Relaxed structures from a DFT study of interstitial Cu in Dy2O3 (Ia-3)

They can include metastable forms and reference structures, such as a clean host or a free molecule. Learned potentials proposed many of the starting structures, and made any amorphous part.

A periodic cell (CuDy32O48, charge +1), relaxed in r2SCAN:
81
Lattice="0 0 -10.5989 0 10.5989 0 10.5989 0 0" pbc="T T T"
O 3.804 1.368 -9.568
O 6.782 3.907 -9.569
O 1.477 6.654 -9.571
O 9.068 9.189 -9.575
O 9.617 1.399 -9.188
O 1.01 3.804 -9.232
O 6.311 6.779 -9.236
O 4.252 9.106 -9.234
O 6.652 1.051 -9.127
O 3.903 4.243 -9.115
O 9.189 6.296 -9.129
O 1.363 9.507 -9.14
Dy 5.283 2.662 -8.306
Dy 10.557 7.836 -8.327
Dy 2.3 5.291 -7.958
Dy 7.564 5.292 -7.957
Dy 3.082 10.593 -7.958
Dy 8.193 10.597 -7.956
Cu 0.336 10.565 -7.931
Dy 10.554 2.742 -7.595
Dy 5.282 7.924 -7.609
O 1.357 1.081 -6.772
O 9.189 4.286 -6.789
O 3.901 6.343 -6.8
O 6.653 9.532 -6.793
O 4.252 1.482 -6.681
O 6.309 3.809 -6.68
O 1.011 6.776 -6.684
O 9.625 9.191 -6.73
O 9.051 1.392 -6.343
O 1.476 3.928 -6.347
O 6.781 6.677 -6.346
O 3.802 9.22 -6.347
Dy 2.654 2.322 -5.294
Dy 7.909 3.001 -5.299
Dy 5.275 5.308 -5.299
Dy 10.579 5.298 -5.287
Dy 2.615 7.616 -5.313
Dy 7.939 8.292 -5.312
Dy 5.286 10.589 -5.287
Dy 10.535 0.051 -5.182
O 6.773 1.367 -4.254
O 3.786 3.925 -4.262
O 9.08 6.673 -4.269
O 1.46 9.244 -4.263
O 1.054 1.523 -3.916
O 9.531 3.796 -3.931
O 4.218 6.8 -3.94
O 6.346 9.079 -3.947
O 3.919 1.043 -3.81
O 6.643 4.258 -3.807
O 1.352 6.343 -3.81
O 9.197 9.544 -3.795
Dy 5.282 2.655 -2.991
Dy 10.583 7.925 -3
Dy 2.97 5.294 -2.658
Dy 8.266 5.292 -2.659
Dy 2.313 10.592 -2.657
Dy 7.57 10.593 -2.657
Dy 10.585 2.659 -2.313
Dy 5.285 7.93 -2.328
O 9.2 1.038 -1.52
O 1.354 4.242 -1.506
O 6.644 6.328 -1.512
O 3.92 9.542 -1.508
O 6.345 1.506 -1.372
O 4.22 3.787 -1.378
O 9.532 6.787 -1.385
O 1.054 9.065 -1.397
O 1.466 1.343 -1.054
O 3.788 6.661 -1.056
O 6.774 9.218 -1.059
O 9.081 3.911 -1.049
Dy 10.539 10.54 -0.121
Dy 7.939 2.292 -0.006
Dy 2.619 2.972 -0.004
Dy 5.277 5.279 -0.017
Dy 10.58 5.282 -0.031
Dy 7.912 7.584 -0.019
Dy 2.655 8.263 -0.023
Dy 5.284 10.597 -0.031

A periodic cell (CuDy32O48, charge +3, atomic moments summing to 1.8 μB), relaxed in r2SCAN:
81
Lattice="0 0 -10.5989 0 10.5989 0 10.5989 0 0" pbc="T T T"
Dy 2.655 2.996 -10.596
O 3.804 1.383 -9.561
O 6.767 3.938 -9.599
O 1.498 6.668 -9.536
O 8.934 9.175 -9.364
O 4.216 9.09 -9.251
O 9.536 1.498 -9.228
O 1.05 3.798 -9.217
O 6.541 6.97 -9.169
O 6.647 1.081 -9.091
O 3.93 4.288 -9.12
O 1.361 9.6 -9.131
O 9.17 6.541 -8.926
Dy 5.261 2.664 -8.298
Dy 0.185 7.969 -8.256
Dy 2.986 0.028 -7.965
Dy 7.641 5.114 -7.969
Dy 8.256 0.183 -7.928
Dy 2.313 5.269 -7.932
Cu 7.949 7.948 -7.949
Dy 0.037 2.634 -7.599
Dy 5.114 7.926 -7.641
O 6.727 9.354 -6.97
O 1.369 1.009 -6.777
O 9.25 4.216 -6.806
O 3.938 6.296 -6.766
O 4.248 1.5 -6.68
O 6.362 3.799 -6.669
O 9.357 8.927 -6.727
O 1.082 6.806 -6.646
O 6.962 6.72 -6.532
O 3.801 9.227 -6.361
O 9.13 1.36 -6.299
O 1.495 3.914 -6.336
Dy 0.023 0.013 -5.253
Dy 5.252 0.023 -5.285
Dy 2.644 2.302 -5.3
Dy 7.965 2.985 -5.269
Dy 0.009 5.289 -5.289
Dy 5.288 5.252 -5.276
Dy 2.665 7.598 -5.261
Dy 7.927 8.253 -5.114
O 6.775 1.369 -4.29
O 3.827 3.928 -4.274
O 1.498 9.217 -4.25
O 9.093 6.646 -4.215
O 1.023 1.47 -3.929
O 9.562 3.803 -3.914
O 4.289 6.775 -3.929
O 6.298 9.13 -3.938
O 3.928 1.023 -3.826
O 6.681 4.249 -3.798
O 1.384 6.335 -3.803
O 9.228 9.534 -3.802
Dy 5.302 2.645 -2.997
Dy 0.029 7.932 -2.984
Dy 7.599 0.037 -2.666
Dy 2.997 5.301 -2.654
Dy 8.299 5.26 -2.633
Dy 2.301 10.595 -2.645
Dy 10.596 2.653 -2.302
Dy 5.269 7.964 -2.314
O 9.216 1.048 -1.5
O 1.37 4.274 -1.471
O 6.669 6.361 -1.496
O 3.914 9.56 -1.495
O 6.335 1.494 -1.384
O 4.276 3.827 -1.37
O 9.599 6.766 -1.359
O 1.01 9.121 -1.369
O 6.805 9.25 -1.084
O 1.471 1.369 -1.024
O 9.122 3.928 -1.008
O 3.8 6.679 -1.048
Dy 7.97 7.643 -0.184
Dy 0.011 0.044 -0.023
Dy 5.29 0.008 -0.009
Dy 7.932 2.312 -0.029
Dy 0.047 5.275 -0.013
Dy 5.275 5.285 -0.045
Dy 2.634 8.297 -0.038

A periodic cell (CuDy32O48, charge -1), relaxed in r2SCAN:
81
Lattice="0 0 -10.5989 0 10.5989 0 10.5989 0 0" pbc="T T T"
Dy 2.672 8.288 -10.59
Dy 5.324 10.572 -10.574
O 9.212 9.232 -9.727
O 6.797 3.893 -9.556
O 1.508 6.665 -9.573
O 3.812 1.353 -9.549
O 9.574 1.505 -9.231
O 1.049 3.793 -9.244
O 9.233 6.173 -9.215
O 6.175 6.685 -9.234
O 4.261 9.109 -9.2
O 6.696 1.036 -9.11
O 3.925 4.215 -9.097
O 1.405 9.558 -9.101
Dy 5.307 2.624 -8.288
Dy 0.009 7.933 -8.319
Dy 8.323 0.001 -7.963
Dy 2.309 5.293 -7.966
Cu 7.957 7.932 -7.969
Dy 2.989 0.005 -7.929
Dy 7.572 5.288 -7.927
Dy 10.59 2.669 -7.609
Dy 5.297 7.97 -7.571
O 1.375 1.084 -6.797
O 9.201 4.259 -6.789
O 3.894 6.341 -6.797
O 4.248 1.505 -6.652
O 6.322 3.79 -6.665
O 1.039 6.787 -6.695
O 9.739 9.222 -6.665
O 6.659 9.733 -6.68
O 9.1 1.404 -6.339
O 1.488 3.944 -6.348
O 3.79 9.232 -6.323
O 6.677 6.662 -6.163
Dy 0.004 0.052 -5.281
Dy 2.647 2.328 -5.294
Dy 7.929 2.987 -5.293
Dy 5.246 5.281 -5.293
Dy 10.574 5.322 -5.324
Dy 2.627 7.609 -5.306
Dy 7.968 8.32 -5.303
Dy 5.282 0.004 -5.246
O 9.11 6.695 -4.262
O 6.798 1.375 -4.216
O 3.77 3.918 -4.218
O 1.506 9.244 -4.248
O 1.077 1.527 -3.916
O 9.548 3.809 -3.944
O 4.214 6.797 -3.923
O 6.341 9.098 -3.896
O 3.917 1.077 -3.769
O 6.653 4.247 -3.793
O 1.353 6.348 -3.81
O 9.231 9.574 -3.794
Dy 5.295 2.648 -2.967
Dy 0.005 7.968 -2.992
Dy 8.289 5.305 -2.674
Dy 2.328 0.003 -2.646
Dy 2.969 5.295 -2.649
Dy 7.609 10.589 -2.63
Dy 0.003 2.65 -2.327
Dy 5.293 7.929 -2.311
O 9.243 1.048 -1.506
O 1.38 4.222 -1.524
O 6.665 6.32 -1.509
O 3.944 9.548 -1.488
O 6.349 1.487 -1.354
O 4.223 3.773 -1.377
O 9.557 6.795 -1.407
O 1.081 9.097 -1.374
O 1.525 1.379 -1.074
O 9.098 3.924 -1.081
O 3.794 6.654 -1.048
O 6.789 9.2 -1.042
Dy 0.048 0.013 -0.004
Dy 7.967 2.307 -0.004
Dy 2.651 2.97 -0.001
Dy 5.294 5.25 -0.012
Dy 0.014 5.293 -0.047
Dy 7.933 7.573 -0.018

A periodic cell (CuDy32O48, charge -3), relaxed in r2SCAN:
81
Lattice="0 0 -10.5989 0 10.5989 0 10.5989 0 0" pbc="T T T"
Dy 2.649 8.282 -10.578
Dy 7.874 7.622 -10.545
Dy 5.404 10.493 -10.492
O 9.306 9.183 -9.793
O 6.798 3.893 -9.574
O 1.498 6.646 -9.572
O 3.831 1.342 -9.533
O 9.573 1.494 -9.25
O 1.054 3.771 -9.253
O 9.18 6.11 -9.307
O 6.101 6.588 -9.177
O 4.194 9.096 -9.193
O 6.706 1.106 -9.098
O 3.913 4.195 -9.103
O 1.406 9.577 -9.104
Dy 5.32 2.646 -8.283
Dy 10.545 7.876 -8.274
Dy 2.322 5.291 -7.964
Cu 7.956 7.936 -7.951
Dy 8.277 10.536 -8.024
Dy 2.977 0.004 -7.93
Dy 7.618 5.351 -7.872
Dy 10.577 2.649 -7.616
Dy 5.359 8.025 -7.621
O 1.387 1.102 -6.793
O 9.19 4.188 -6.801
O 3.894 6.319 -6.793
O 1.107 6.8 -6.705
O 9.8 9.31 -6.718
O 4.244 1.527 -6.644
O 6.324 3.801 -6.647
O 6.713 9.795 -6.59
O 1.465 3.954 -6.363
O 9.101 1.403 -6.321
O 3.801 9.25 -6.323
O 6.59 6.714 -6.102
Dy 10.489 5.407 -5.409
Dy 8.024 8.274 -5.36
Dy 10.597 0.062 -5.287
Dy 2.641 2.349 -5.299
Dy 7.931 2.976 -5.293
Dy 5.237 5.287 -5.298
Dy 2.649 7.614 -5.32
Dy 5.287 10.598 -5.236
O 6.793 1.385 -4.198
O 3.759 3.919 -4.205
O 9.095 6.706 -4.19
O 1.524 9.252 -4.246
O 9.534 3.83 -3.954
O 1.089 1.538 -3.918
O 4.198 6.792 -3.912
O 6.319 9.101 -3.893
O 3.917 1.09 -3.76
O 6.644 4.244 -3.771
O 1.343 6.357 -3.833
O 9.249 9.572 -3.804
Dy 5.299 2.639 -2.951
Dy 0.009 7.964 -2.978
Dy 2.951 5.301 -2.654
Dy 8.282 5.32 -2.65
Dy 7.615 10.576 -2.651
Dy 2.347 10.597 -2.641
Dy 10.598 2.658 -2.347
Dy 5.291 7.93 -2.321
O 9.252 1.054 -1.528
O 1.38 4.209 -1.537
O 6.648 6.324 -1.494
O 3.956 9.537 -1.467
O 4.21 3.76 -1.38
O 9.576 6.796 -1.405
O 1.1 9.104 -1.386
O 6.364 1.467 -1.344
O 1.538 1.38 -1.09
O 9.104 3.913 -1.1
O 6.8 9.192 -1.108
O 3.776 6.645 -1.05
Dy 0.01 5.299 -0.06
Dy 0.061 0.011 0
Dy 7.967 2.32 -0.004
Dy 2.658 2.951 0.001
Dy 5.3 5.235 -0.01

A periodic cell (CuDy32O48, charge -2, atomic moments summing to 0.6 μB), relaxed in r2SCAN:
81
Lattice="0 0 -10.5989 0 10.5989 0 10.5989 0 0" pbc="T T T"
Dy 7.905 7.595 -10.581
Dy 2.662 8.285 -10.584
Dy 5.364 10.532 -10.534
O 9.261 9.205 -9.757
O 6.8 3.895 -9.561
O 1.503 6.656 -9.574
O 3.821 1.345 -9.542
O 9.206 6.144 -9.261
O 9.575 1.5 -9.24
O 1.052 3.784 -9.248
O 6.14 6.635 -9.204
O 4.227 9.101 -9.196
O 6.701 1.071 -9.103
O 3.92 4.206 -9.101
O 1.402 9.563 -9.099
Dy 5.313 2.634 -8.285
Dy 10.577 7.905 -8.299
Dy 2.316 5.294 -7.966
Cu 7.953 7.938 -7.963
Dy 8.301 10.569 -7.993
Dy 2.983 0.003 -7.93
Dy 7.593 5.319 -7.901
Dy 10.584 2.66 -7.611
Dy 5.328 7.996 -7.595
O 1.379 1.092 -6.795
O 9.197 4.224 -6.795
O 3.897 6.335 -6.798
O 6.322 3.796 -6.656
O 1.074 6.794 -6.7
O 9.767 9.263 -6.693
O 4.245 1.514 -6.648
O 6.688 9.763 -6.634
O 1.478 3.952 -6.354
O 9.098 1.401 -6.334
O 3.796 9.24 -6.322
O 6.636 6.689 -6.135
Dy 10.535 5.363 -5.364
Dy -0.001 0.056 -5.284
Dy 2.643 2.339 -5.295
Dy 7.93 2.981 -5.294
Dy 5.242 5.284 -5.297
Dy 2.637 7.611 -5.313
Dy 7.994 8.3 -5.331
Dy 5.284 0 -5.241
O 6.794 1.379 -4.206
O 3.765 3.919 -4.213
O 9.102 6.7 -4.228
O 1.514 9.248 -4.246
O 9.543 3.82 -3.951
O 1.083 1.532 -3.918
O 4.206 6.795 -3.919
O 6.334 9.097 -3.897
O 3.918 1.083 -3.764
O 6.649 4.245 -3.784
O 1.346 6.353 -3.821
O 9.239 9.575 -3.799
Dy 5.295 2.644 -2.957
Dy 0.004 7.967 -2.985
Dy 2.959 5.296 -2.653
Dy 8.286 5.313 -2.664
Dy 2.339 0.002 -2.643
Dy 7.611 10.582 -2.638
Dy 0.003 2.654 -2.338
Dy 5.294 7.93 -2.316
O 9.248 1.052 -1.515
O 1.379 4.216 -1.53
O 6.657 6.321 -1.502
O 3.952 9.543 -1.478
O 4.216 3.767 -1.377
O 9.563 6.798 -1.403
O 1.09 9.101 -1.379
O 6.354 1.477 -1.346
O 1.532 1.379 -1.082
O 9.101 3.92 -1.091
O 3.785 6.649 -1.051
O 6.796 9.196 -1.074
Dy 0.012 5.298 -0.053
Dy 0.054 0.012 0
Dy 7.967 2.313 -0.003
Dy 2.654 2.959 -0.001
Dy 5.299 5.243 -0.012

A periodic cell (CuDy32O48, atomic moments summing to 0.8 μB), relaxed in r2SCAN:
81
Lattice="0 0 -10.5989 0 10.5989 0 10.5989 0 0" pbc="T T T"
O 3.805 1.367 -9.573
O 6.746 3.941 -9.569
O 1.468 6.629 -9.579
O 9.047 9.203 -9.603
O 9.389 1.679 -9.307
O 1.024 3.792 -9.23
O 6.318 6.779 -9.235
O 4.284 9.085 -9.238
O 6.627 1.047 -9.131
O 3.899 4.244 -9.114
O 9.188 6.3 -9.13
O 1.462 9.414 -9.1
Dy 5.288 2.654 -8.309
Dy 10.549 7.852 -8.318
Dy 8.281 0.037 -7.984
Dy 2.291 5.278 -7.956
Dy 7.572 5.284 -7.96
Dy 3.126 10.583 -7.953
Cu 0.453 10.563 -7.934
Dy 10.546 2.662 -7.633
Dy 5.309 7.934 -7.605
O 9.198 4.265 -6.801
O 3.907 6.341 -6.807
O 6.681 9.549 -6.803
O 1.461 1.027 -6.688
O 4.283 1.489 -6.673
O 6.315 3.809 -6.682
O 1.021 6.77 -6.691
O 9.586 9.085 -6.665
O 1.474 3.906 -6.353
O 9.054 1.388 -6.301
O 6.788 6.665 -6.346
O 3.83 9.208 -6.335
Dy 2.653 2.306 -5.283
Dy 7.918 3.005 -5.302
Dy 5.273 5.303 -5.308
Dy 10.585 5.285 -5.304
Dy 2.619 7.614 -5.317
Dy 7.948 8.286 -5.319
Dy 5.312 10.591 -5.295
Dy 10.532 0.034 -5.195
O 6.779 1.373 -4.256
O 3.789 3.932 -4.261
O 9.095 6.67 -4.267
O 1.468 9.231 -4.245
O 1.036 1.512 -3.901
O 9.533 3.802 -3.937
O 4.221 6.797 -3.946
O 6.338 9.085 -3.94
O 3.913 1.033 -3.806
O 6.641 4.26 -3.809
O 1.355 6.339 -3.815
O 9.201 9.536 -3.782
Dy 5.276 2.647 -3.004
Dy 10.588 7.933 -2.984
Dy 2.968 5.29 -2.66
Dy 8.264 5.306 -2.673
Dy 7.571 10.589 -2.654
Dy 2.291 10.593 -2.637
Dy 10.567 2.655 -2.308
Dy 5.274 7.938 -2.331
O 9.189 1.048 -1.524
O 1.351 4.243 -1.507
O 6.636 6.332 -1.516
O 3.903 9.534 -1.506
O 6.285 1.463 -1.412
O 4.228 3.79 -1.381
O 9.531 6.784 -1.382
O 1.019 9.102 -1.359
O 9.066 3.942 -1.083
O 3.781 6.657 -1.067
O 6.767 9.206 -1.069
O 1.456 1.361 -1.04
Dy 7.863 2.356 -0.062
Dy 10.519 0.018 -0.022
Dy 2.621 2.972 -0.002
Dy 5.26 5.296 -0.012
Dy 10.573 5.27 -0.021
Dy 7.912 7.585 -0.021
Dy 2.643 8.261 -0.02
Dy 5.293 10.585 -0.023

A periodic cell (CuDy32O48, charge +2, atomic moments summing to 0.9 μB), relaxed in r2SCAN:
81
Lattice="0 0 -10.5989 0 10.5989 0 10.5989 0 0" pbc="T T T"
Dy 2.656 2.998 -10.593
O 3.809 1.381 -9.561
O 6.779 3.931 -9.573
O 1.486 6.677 -9.542
O 9.077 9.268 -9.521
O 9.552 1.539 -9.245
O 1.043 3.808 -9.219
O 6.459 6.891 -9.187
O 4.226 9.087 -9.241
O 6.662 1.07 -9.096
O 3.932 4.287 -9.11
O 1.397 9.61 -9.142
O 9.115 6.597 -8.871
Dy 5.271 2.655 -8.298
Dy 0.164 8.009 -8.268
Dy 2.998 0.022 -7.962
Dy 8.307 0.143 -7.982
Dy 7.59 5.153 -7.915
Dy 2.3 5.275 -7.935
Cu 7.949 7.948 -7.948
Dy 0.028 2.642 -7.599
Dy 5.135 7.887 -7.628
O 6.782 9.299 -7.026
O 1.366 1.01 -6.787
O 9.236 4.227 -6.801
O 3.902 6.286 -6.755
O 4.256 1.489 -6.678
O 6.345 3.758 -6.653
O 1.073 6.809 -6.656
O 9.438 9.005 -6.709
O 6.821 6.628 -6.375
O 3.812 9.219 -6.355
O 9.119 1.366 -6.324
O 1.489 3.916 -6.335
Dy 5.26 0.015 -5.288
Dy 2.642 2.3 -5.304
Dy 7.96 2.976 -5.266
Dy 0.002 5.298 -5.295
Dy 5.294 5.264 -5.277
Dy 2.655 7.595 -5.261
Dy 0 10.591 -5.278
Dy 7.929 8.239 -5.164
O 6.778 1.358 -4.283
O 1.489 9.217 -4.258
O 3.799 3.908 -4.24
O 9.102 6.652 -4.216
O 6.313 9.116 -3.952
O 1.027 1.476 -3.938
O 9.563 3.807 -3.919
O 4.269 6.773 -3.919
O 3.938 1.006 -3.839
O 6.675 4.234 -3.781
O 1.378 6.332 -3.8
O 9.221 9.529 -3.796
Dy 5.294 2.644 -2.989
Dy 0.024 7.938 -2.982
Dy 7.605 0.027 -2.663
Dy 2.301 10.596 -2.654
Dy 2.998 5.301 -2.644
Dy 8.293 5.27 -2.635
Dy 0.004 2.653 -2.309
Dy 5.274 7.958 -2.316
O 9.223 1.062 -1.516
O 1.361 4.292 -1.459
O 6.677 6.367 -1.502
O 3.92 9.563 -1.498
O 6.334 1.49 -1.379
O 4.272 3.822 -1.36
O 1.029 9.123 -1.379
O 9.584 6.779 -1.346
O 1.499 1.39 -1.058
O 6.795 9.244 -1.082
O 9.119 3.94 -1.015
O 3.81 6.679 -1.04
Dy 7.968 7.657 -0.134
Dy 0.004 0.033 -0.02
Dy 5.296 -0.001 -0.003
Dy 7.937 2.321 -0.032
Dy 0.039 5.282 -0.01
Dy 5.299 5.305 -0.02
Dy 2.644 8.301 -0.037

A periodic cell (CuDy32O48, charge +2, atomic moments summing to 1 μB), relaxed in r2SCAN:
81
Lattice="0 0 -10.5989 0 10.5989 0 10.5989 0 0" pbc="T T T"
Dy 0.003 0.053 -10.58
Dy 2.654 2.997 -10.597
Dy 5.303 5.302 -10.59
Dy 10.573 5.277 -10.568
Dy 7.901 7.617 -10.574
Dy 2.67 8.314 -10.572
O 9.093 9.255 -9.56
O 3.792 1.388 -9.539
O 6.792 3.934 -9.543
O 1.472 6.693 -9.52
O 9.532 1.53 -9.235
O 1.047 3.815 -9.225
O 6.321 6.801 -9.207
O 4.243 9.134 -9.21
O 6.659 1.057 -9.108
O 3.908 4.28 -9.082
O 9.203 6.356 -9.1
O 1.364 9.586 -9.102
Dy 10.57 7.982 -8.408
Dy 5.291 2.662 -8.291
Dy 8.247 0.038 -7.977
Dy 2.327 5.302 -7.976
Dy 2.973 0.026 -7.934
Dy 7.595 5.308 -7.936
Dy 10.58 2.691 -7.636
Dy 5.265 7.965 -7.617
O 1.34 1.092 -6.781
O 9.234 4.28 -6.765
O 3.868 6.376 -6.771
O 6.654 9.563 -6.795
O 4.242 1.522 -6.667
O 6.328 3.813 -6.668
O 9.525 9.105 -6.684
O 0.926 6.961 -6.554
O 9.059 1.406 -6.368
O 1.516 3.973 -6.362
O 6.741 6.672 -6.33
O 3.799 9.252 -6.315
Cu 10.506 8.101 -5.402
Dy 5.28 0.051 -5.296
Dy 10.56 0.235 -5.264
Dy 2.674 2.347 -5.301
Dy 7.908 3.014 -5.298
Dy 5.275 5.279 -5.293
Dy 7.757 8.296 -5.287
Dy 0.027 5.179 -5.226
Dy 2.764 7.625 -5.237
O 9.197 6.728 -4.325
O 1.383 9.196 -4.318
O 6.803 1.378 -4.246
O 3.79 3.941 -4.231
O 1.05 1.553 -3.912
O 9.534 3.797 -3.904
O 4.289 6.795 -3.894
O 6.299 9.132 -3.904
O 9.271 9.452 -3.89
O 3.908 1.06 -3.801
O 6.663 4.277 -3.799
O 1.379 6.378 -3.748
Dy 5.295 2.659 -2.978
Dy 0.025 7.916 -2.78
Dy 2.299 0.024 -2.64
Dy 7.601 0.01 -2.635
Dy 2.999 5.303 -2.61
Dy 8.273 5.306 -2.637
Dy 10.593 2.675 -2.272
Dy 5.288 7.962 -2.267
O 9.236 1.034 -1.521
O 1.36 4.279 -1.476
O 6.67 6.352 -1.485
O 3.902 9.572 -1.491
O 6.353 1.479 -1.391
O 4.26 3.803 -1.354
O 9.511 6.776 -1.328
O 1.064 9.142 -1.334
O 1.506 1.386 -1.057
O 9.078 3.942 -1.051
O 3.798 6.685 -1.013
O 6.786 9.241 -1.039
Dy 5.278 0.022 -0.001
Dy 7.924 2.323 -0.009

A periodic cell (CuDy32O48, charge +2, atomic moments summing to 0.9 μB), relaxed in r2SCAN:
81
Lattice="0 0 -10.5989 0 10.5989 0 10.5989 0 0" pbc="T T T"
Dy 7.983 2.3 -10.596
Dy 2.618 2.999 -10.596
Dy 5.293 5.336 -10.591
O 3.811 1.359 -9.588
O 1.507 6.683 -9.566
O 9.107 9.228 -9.558
O 6.79 3.922 -9.544
O 4.251 9.085 -9.257
O 9.556 1.482 -9.229
O 1.04 3.814 -9.228
O 6.364 6.798 -9.245
O 6.678 1.026 -9.126
O 3.921 4.265 -9.125
O 9.226 6.336 -9.1
O 1.378 9.559 -9.129
Dy 5.284 2.637 -8.439
Dy 0.008 7.956 -8.311
Dy 2.312 5.306 -7.959
Dy 7.646 5.31 -7.995
Dy 2.961 10.584 -8.001
Dy 8.288 10.591 -7.952
Dy 5.297 7.915 -7.659
Dy 10.59 2.647 -7.638
O 1.371 1.052 -6.815
O 9.197 4.244 -6.793
O 3.948 6.33 -6.788
O 6.651 9.517 -6.799
O 4.203 1.554 -6.72
O 1.046 6.803 -6.69
O 9.558 9.095 -6.686
O 6.263 3.636 -6.583
O 1.461 3.948 -6.355
O 6.827 6.63 -6.378
O 3.769 9.204 -6.396
O 9.118 1.365 -6.333
Cu 5.31 2.41 -5.464
Dy 2.496 2.335 -5.303
Dy 8.101 3.001 -5.261
Dy 0 5.338 -5.313
Dy 2.624 7.596 -5.318
Dy 7.994 8.26 -5.324
Dy 5.263 10.334 -5.273
Dy 0.007 10.569 -5.319
Dy 5.33 5.407 -5.249
O 6.701 1.425 -4.36
O 3.882 3.902 -4.311
O 9.11 6.674 -4.25
O 1.525 9.236 -4.264
O 4.003 1.145 -3.926
O 1.025 1.485 -3.923
O 9.614 3.827 -3.912
O 4.258 6.818 -3.93
O 6.371 9.056 -3.932
O 6.693 4.234 -3.772
O 1.381 6.345 -3.819
O 9.225 9.556 -3.824
Dy 0.012 7.96 -2.996
Dy 5.324 2.707 -2.818
Dy 2.322 0.008 -2.657
Dy 2.984 5.31 -2.656
Dy 7.615 10.592 -2.66
Dy 8.313 5.31 -2.63
Dy 0.009 2.653 -2.286
Dy 5.314 7.932 -2.29
O 9.218 1.04 -1.513
O 1.385 4.264 -1.502
O 6.679 6.335 -1.494
O 3.956 9.576 -1.545
O 6.377 1.476 -1.367
O 9.575 6.811 -1.374
O 1.073 9.14 -1.41
O 4.23 3.838 -1.346
O 1.503 1.373 -1.058
O 3.802 6.677 -1.069
O 6.827 9.23 -1.081
O 9.114 3.929 -1.034
Dy 0.017 5.312 -0.011
Dy 7.972 7.617 -0.017
Dy 2.644 8.292 -0.031
Dy 5.319 10.562 -0.007
Dy 10.594 10.594 -0.017

A periodic cell (CuDy32O48, charge +1), relaxed in r2SCAN:
81
Lattice="0 0 -10.5989 0 10.5989 0 10.5989 0 0" pbc="T T T"
Dy 7.925 2.265 -10.573
Dy 2.653 2.914 -10.554
Dy 5.346 5.241 -10.597
Dy 7.916 7.614 -10.568
Dy 2.642 8.399 -10.564
Dy 5.307 10.588 -10.567
Dy 10.569 10.596 -10.573
Dy 10.386 5.209 -10.476
O 3.805 1.345 -9.513
O 6.797 3.903 -9.535
O 1.455 6.663 -9.498
O 9.085 9.222 -9.525
O 9.535 1.483 -9.196
O 1.029 3.765 -9.181
O 6.316 6.762 -9.214
O 4.255 9.105 -9.193
O 6.658 1.03 -9.068
O 3.909 4.253 -9.101
O 1.362 9.559 -9.081
O 9.174 6.364 -9.026
Dy 5.294 2.625 -8.258
Dy 10.574 7.956 -8.249
Dy 2.294 5.249 -7.867
Dy 7.582 5.28 -7.906
Dy 2.988 10.584 -7.901
Dy 8.275 10.583 -7.909
Dy 10.583 2.608 -7.561
Dy 5.291 7.926 -7.587
O 1.362 1.007 -6.753
O 9.216 4.232 -6.777
O 3.923 6.317 -6.773
O 6.664 9.526 -6.768
O 1.034 6.778 -6.655
O 4.252 1.473 -6.649
O 6.339 3.774 -6.649
O 9.544 9.086 -6.638
O 9.094 1.345 -6.305
O 1.482 3.896 -6.296
O 6.793 6.654 -6.32
O 3.798 9.203 -6.32
Dy 2.64 2.26 -5.279
Dy 7.945 2.964 -5.268
Dy 5.318 5.276 -5.3
Dy 10.573 5.285 -5.28
Dy 2.637 7.6 -5.291
Dy 7.946 8.267 -5.268
Dy 5.297 10.573 -5.279
Dy 10.582 10.568 -5.253
O 3.826 3.878 -4.29
O 6.794 1.342 -4.232
O 9.097 6.651 -4.218
O 1.484 9.197 -4.219
O 1.026 1.485 -3.886
O 9.55 3.787 -3.895
O 4.254 6.773 -3.921
O 6.337 9.08 -3.898
O 3.918 1.012 -3.783
O 6.663 4.231 -3.781
O 1.373 6.304 -3.799
O 9.226 9.511 -3.758
Dy 5.301 2.607 -2.979
Dy 0.001 7.907 -2.937
Dy 3.031 5.251 -2.78
Dy 8.266 5.285 -2.639
Dy 2.288 10.59 -2.636
Dy 7.61 10.576 -2.631
Dy 10.59 2.641 -2.271
Dy 5.295 7.953 -2.3
O 9.226 1.046 -1.488
O 6.649 6.34 -1.486
O 3.913 9.551 -1.461
O 6.339 1.468 -1.35
O 4.24 3.759 -1.371
O 1.389 4.34 -1.388
O 9.525 6.755 -1.309
O 1.029 9.114 -1.343
O 1.474 1.373 -1.024
O 9.053 3.888 -1.032
O 3.79 6.658 -1.042
O 6.78 9.214 -1.027
Cu 2.34 5.689 -0.264
